Relaxed structures: YAgOTe

In YAgOTe, every Te atom was replaced by S or Se. Each began in the structure of YAgOTe, and the atoms and the lattice relaxed within its symmetry.

YAgOSe (R3m), held on the lattice of YAgOTe, relaxed in PBEsol (VASP):
{"group": "R3m", "cell": {"a": 3.893, "c": 18.38}, "sites": [["Ag", "3a", 0, 0, 0.7602], ["O", "3a", 0, 0, 0.9682], ["Se", "3a", 0, 0, 0.499], ["Y", "3a", 0, 0, 0.2726]]}
